Computed properties of LuInH4F2 (I4/mmm)

LuInH4F2 was derived from LuAlF6 (R-3) by replacing 66.7% of the F by H in an ordered pattern, then replacing Al by In.

Structure relaxed by HSE06 in the program VASP. Also run on that structure: r2SCAN+rVV10 (VASP). Relaxed separately: r2SCAN (VASP) and the machine-learned potential SevenNet-l3i5.

Computing times, on virtual CPUs of a shared AMD EPYC server
Method | k-points | One run
HSE06 (VASP) | 3×3×3 | 5.7 min on 6 CPUs
r2SCAN (VASP) | 6×6×6 | 5.2 min on 2 CPUs
r2SCAN+rVV10 (VASP) | 6×6×6 | 9.8 min on 2 CPUs
TASK (VASP) | 6×6×6 | 3.6 min on 2 CPUs
HSE12s (VASP) | 3×3×3 | 3.8 min on 4 CPUs
HSE06+BSE (VASP) | 7×7×7 | 45 min on 16 CPUs
SevenNet-l3i5 | n/a | under 1 s on 1 CPU
One run is the wall time to compute the 8-atom cell from scratch, at fixed geometry with those k-points, plus any analysis of its bands, orbitals and charges, which differs between methods. Semilocal runs correct the energies, forces and stresses of HSE06 (VASP) for a coarse k-mesh, and a single run's time leaves them out. The time of a method with +BSE in its name includes its semilocal bands and screening, but not the run whose gap it borrows.

The HSE06 k-mesh is coarse, which can put its gap about 0.05 eV off.

Method | Band gap (eV) | Formation energy (eV/atom) | Volume per atom (Å³) | Harmonic-mean electron mass (m_e)
HSE06 | 3.16 | −1.169 | 16.86 | 0.334
r2SCAN | 2.57 | −1.217 | 16.61 | 0.342
SevenNet-l3i5 | n/a | −1.122 | 17.49 | n/a
r2SCAN+rVV10 | 2.50 | n/a | n/a | n/a

In HSE06 the gap is indirect. Local-orbital PBEsol in the program SIESTA disagrees on the band gap, giving 1.68 eV.

At 0 K, SevenNet-l3i5 finds it unstable, with imaginary vibration at the zone centre (down to 116i cm⁻¹).

The crystal is tetragonal (I4/mmm). Its primitive cell in POSCAR format:
LuInH4F2
1.0
2.7936 1.6129 4.5619
-3.0546 1.4622 4.775
-0.261 -3.3764 4.775
H F In Lu
4 2 1 1
Direct
0.265 0.265 0.735
0.735 0.735 0.265
0.265 0.735 0.265
0.735 0.265 0.735
0.7582 0.2418 0.2418
0.2418 0.7582 0.7582
0.5 0.5 0.5
0 0 0

Lu has 2 F at 2.09 and 4 H at 2.09 Å; In has 2 F at 2.23 and 4 H at 1.86 Å.